Computed properties of NaIn2I3 (Immm)

The starting structure is a calculated one from the Alexandria database (agm003424330).

r2SCAN: meta-GGA DFT (our DFT code), gave the structure
HSE06: hybrid DFT (VASP), at the r2SCAN geometry
PBEsol: plane-wave DFT (VASP), relaxed for itself
PBE0+SOC: hybrid DFT (our DFT code), at the r2SCAN geometry

Computing times, on virtual CPUs of a shared AMD EPYC server
Method | k-points | One run
r2SCAN (our DFT code) | 5×5×5 | 63 s on 1 CPU
PBEsol (VASP) | 5×5×5 | not given
mBJ (VASP) | 5×5×5 | not given
SCAN+rVV10 (VASP) | 5×5×5 | not given
HSE06 (VASP) | 3×3×3 | not given
PBE0+SOC (our DFT code) | 3×3×3 | 2.5 min on 4 CPUs
One run is the wall time to compute the 6-atom cell from scratch, at fixed geometry with those k-points, plus any analysis of its bands, orbitals and charges, which differs between methods.

The formation energy's elemental references include the I2 molecule. PBE0 is a global hybrid on PBE. PBE0 typically makes a semiconductor's gap 0.5 eV too wide.

The crystal is orthorhombic (Immm). Its primitive cell in POSCAR format:
NaIn2I3
1.0
-4.7218 0 -0.0001
0.0002 0 -6.8518
2.3608 -7.3753 3.4259
Na In I
1 2 3
Direct
0 0 0
0.332 0.332 0.6639
0.668 0.668 0.3361
0 0.5 0
0.6496 0.1496 0.2993
0.3504 0.8504 0.7007

Na has 6 I at 3.23 to 3.43 Å; In has 6 I at 3.42 to 3.58 Å.

Property | Method and value
Band gap (eV) | r2SCAN gives 1.86, HSE06 gives 2.15, PBEsol gives 1.38, PBE0+SOC gives 2.66
Formation energy (eV/atom) | r2SCAN gives −0.940, PBEsol gives −0.824
Volume per atom (Å³) | r2SCAN gives 39.77, PBEsol gives 37.54
Mean static permittivity | r2SCAN gives 20.4, PBEsol gives 17.3
Harmonic-mean electron mass (m_e) | r2SCAN gives 0.398
Harmonic-mean hole mass (m_e) | r2SCAN gives 0.46
Long-wavelength refractive index | r2SCAN gives 2.34, PBEsol gives 2.56
Highest TO phonon at Γ (cm⁻¹) | r2SCAN gives 129, PBEsol gives 129

In r2SCAN the gap is indirect; the valence edge is mainly I p and In s; the conduction edge is mainly In p.

At 0 K, r2SCAN finds no imaginary vibration at the zone centre.